Relaxed structures: NbGeO4

Biaxial strain was applied to NbGeO4 in the (001) plane. Positive strain is tensile. Indices refer to the conventional cell of the ordered crystal (Cmmm). On the tetragonal axes of the simpler crystal in which Nb and Ge aren't told apart, (001) is of the type {001}. The atoms and the rest of the lattice relaxed, so that the only stress is the imposed one.

NbGeO4 (Cmmm), unstable to distortion according to a learned potential, relaxed in r2SCAN (VASP):
{"group": "Cmmm", "cell": {"a": 6.546, "b": 6.655, "c": 2.907}, "sites": [["Ge", "2c", 0, 0.5, 0.5], ["Nb", "2a", 0, 0, 0], ["O", "4g", 0.1917, 0.5, 0], ["O", "4j", 0, 0.2185, 0.5]]}

NbGeO4 (Cmmm), unstable to distortion according to a learned potential, relaxed in PBEsol (VASP):
{"group": "Cmmm", "cell": {"a": 6.544, "b": 6.656, "c": 2.907}, "sites": [["Ge", "2c", 0, 0.5, 0.5], ["Nb", "2a", 0, 0, 0], ["O", "4g", 0.1929, 0.5, 0], ["O", "4j", 0, 0.2165, 0.5]]}

NbGeO4 (Cmmm), unstable to distortion according to a learned potential, relaxed in BEEF-vdW (VASP):
{"group": "Cmmm", "cell": {"a": 6.615, "b": 6.719, "c": 2.96}, "sites": [["Ge", "2c", 0, 0.5, 0.5], ["Nb", "2a", 0, 0, 0], ["O", "4g", 0.1929, 0.5, 0], ["O", "4j", 0, 0.2148, 0.5]]}

NbGeO4 (Cmmm), -2% biaxial strain in the (001) plane, relaxed in r2SCAN (VASP):
{"group": "Cmmm", "cell": {"a": 6.415, "b": 6.522, "c": 2.958}, "sites": [["Ge", "2c", 0, 0.5, 0.5], ["Nb", "2a", 0, 0, 0], ["O", "4g", 0.1912, 0.5, 0], ["O", "4j", 0, 0.2177, 0.5]]}

NbGeO4 (Cmmm), -2% biaxial strain in the (001) plane, relaxed in PBEsol (VASP):
{"group": "Cmmm", "cell": {"a": 6.413, "b": 6.523, "c": 2.959}, "sites": [["Ge", "2c", 0, 0.5, 0.5], ["Nb", "2a", 0, 0, 0], ["O", "4g", 0.1921, 0.5, 0], ["O", "4j", 0, 0.2157, 0.5]]}

NbGeO4 (Cmmm), -2% biaxial strain in the (001) plane, relaxed in BEEF-vdW (VASP):
{"group": "Cmmm", "cell": {"a": 6.482, "b": 6.585, "c": 3.011}, "sites": [["Ge", "2c", 0, 0.5, 0.5], ["Nb", "2a", 0, 0, 0], ["O", "4g", 0.1924, 0.5, 0], ["O", "4j", 0, 0.2143, 0.5]]}

NbGeO4 (Cmmm), -1% biaxial strain in the (001) plane, relaxed in r2SCAN (VASP):
{"group": "Cmmm", "cell": {"a": 6.481, "b": 6.589, "c": 2.931}, "sites": [["Ge", "2c", 0, 0.5, 0.5], ["Nb", "2a", 0, 0, 0], ["O", "4g", 0.1915, 0.5, 0], ["O", "4j", 0, 0.2182, 0.5]]}

NbGeO4 (Cmmm), -1% biaxial strain in the (001) plane, relaxed in PBEsol (VASP):
{"group": "Cmmm", "cell": {"a": 6.479, "b": 6.589, "c": 2.932}, "sites": [["Ge", "2c", 0, 0.5, 0.5], ["Nb", "2a", 0, 0, 0], ["O", "4g", 0.1926, 0.5, 0], ["O", "4j", 0, 0.2163, 0.5]]}

NbGeO4 (Cmmm), -1% biaxial strain in the (001) plane, relaxed in BEEF-vdW (VASP):
{"group": "Cmmm", "cell": {"a": 6.548, "b": 6.652, "c": 2.984}, "sites": [["Ge", "2c", 0, 0.5, 0.5], ["Nb", "2a", 0, 0, 0], ["O", "4g", 0.1928, 0.5, 0], ["O", "4j", 0, 0.2147, 0.5]]}

NbGeO4 (Cmmm), +1% biaxial strain in the (001) plane, relaxed in r2SCAN (VASP):
{"group": "Cmmm", "cell": {"a": 6.612, "b": 6.722, "c": 2.886}, "sites": [["Ge", "2c", 0, 0.5, 0.5], ["Nb", "2a", 0, 0, 0], ["O", "4g", 0.1917, 0.5, 0], ["O", "4j", 0, 0.2185, 0.5]]}

NbGeO4 (Cmmm), +1% biaxial strain in the (001) plane, relaxed in PBEsol (VASP):
{"group": "Cmmm", "cell": {"a": 6.609, "b": 6.722, "c": 2.885}, "sites": [["Ge", "2c", 0, 0.5, 0.5], ["Nb", "2a", 0, 0, 0], ["O", "4g", 0.193, 0.5, 0], ["O", "4j", 0, 0.2165, 0.5]]}

NbGeO4 (Cmmm), +1% biaxial strain in the (001) plane, relaxed in BEEF-vdW (VASP):
{"group": "Cmmm", "cell": {"a": 6.681, "b": 6.787, "c": 2.94}, "sites": [["Ge", "2c", 0, 0.5, 0.5], ["Nb", "2a", 0, 0, 0], ["O", "4g", 0.1929, 0.5, 0], ["O", "4j", 0, 0.2146, 0.5]]}

NbGeO4 (Cmmm), +2% biaxial strain in the (001) plane, relaxed in r2SCAN (VASP):
{"group": "Cmmm", "cell": {"a": 6.677, "b": 6.788, "c": 2.867}, "sites": [["Ge", "2c", 0, 0.5, 0.5], ["Nb", "2a", 0, 0, 0], ["O", "4g", 0.1915, 0.5, 0], ["O", "4j", 0, 0.2182, 0.5]]}

NbGeO4 (Cmmm), +2% biaxial strain in the (001) plane, relaxed in PBEsol (VASP):
{"group": "Cmmm", "cell": {"a": 6.675, "b": 6.789, "c": 2.866}, "sites": [["Ge", "2c", 0, 0.5, 0.5], ["Nb", "2a", 0, 0, 0], ["O", "4g", 0.1929, 0.5, 0], ["O", "4j", 0, 0.2162, 0.5]]}

NbGeO4 (Cmmm), +2% biaxial strain in the (001) plane, relaxed in BEEF-vdW (VASP):
{"group": "Cmmm", "cell": {"a": 6.747, "b": 6.854, "c": 2.921}, "sites": [["Ge", "2c", 0, 0.5, 0.5], ["Nb", "2a", 0, 0, 0], ["O", "4g", 0.1926, 0.5, 0], ["O", "4j", 0, 0.2141, 0.5]]}

NbGeO4 (Cmmm), +2% biaxial strain in the (001) plane, other dimensions held, relaxed in r2SCAN (VASP):
{"group": "Cmmm", "cell": {"a": 6.677, "b": 6.788, "c": 2.907}, "sites": [["Ge", "2c", 0, 0.5, 0.5], ["Nb", "2a", 0, 0, 0], ["O", "4g", 0.1913, 0.5, 0], ["O", "4j", 0, 0.217, 0.5]]}

NbGeO4 (Cmmm), +2% biaxial strain in the (001) plane, other dimensions held, relaxed in PBEsol (VASP):
{"group": "Cmmm", "cell": {"a": 6.675, "b": 6.789, "c": 2.907}, "sites": [["Ge", "2c", 0, 0.5, 0.5], ["Nb", "2a", 0, 0, 0], ["O", "4g", 0.1928, 0.5, 0], ["O", "4j", 0, 0.2147, 0.5]]}

NbGeO4 (Cmmm), +2% biaxial strain in the (001) plane, other dimensions held, relaxed in BEEF-vdW (VASP):
{"group": "Cmmm", "cell": {"a": 6.747, "b": 6.854, "c": 2.961}, "sites": [["Ge", "2c", 0, 0.5, 0.5], ["Nb", "2a", 0, 0, 0], ["O", "4g", 0.1928, 0.5, 0], ["O", "4j", 0, 0.2124, 0.5]]}
